Relaxed structures: GaAlAsSb

Hydrostatic pressure was applied to GaAlAsSb. The atoms and the lattice relaxed at each pressure.

GaAlAsSb (R3m), at 1 GPa, relaxed in PBE (GPAW):
{"group": "R3m", "cell": {"a": 4.199, "c": 20.64}, "sites": [["Al", "3a", 0, 0, 0.9948], ["As", "3a", 0, 0, 0.6258], ["Ga", "3a", 0, 0, 0.505], ["Sb", "3a", 0, 0, 0.1244]]}

GaAlAsSb (R3m), at 2 GPa, relaxed in PBE (GPAW):
{"group": "R3m", "cell": {"a": 4.176, "c": 20.529}, "sites": [["Al", "3a", 0, 0, 0.0052], ["As", "3a", 0, 0, 0.3741], ["Ga", "3a", 0, 0, 0.4949], ["Sb", "3a", 0, 0, 0.8757]]}

GaAlAsSb (R3m), at 3 GPa, relaxed in PBE (GPAW):
{"group": "R3m", "cell": {"a": 4.155, "c": 20.427}, "sites": [["Al", "3a", 0, 0, 0.9947], ["As", "3a", 0, 0, 0.626], ["Ga", "3a", 0, 0, 0.5051], ["Sb", "3a", 0, 0, 0.1242]]}
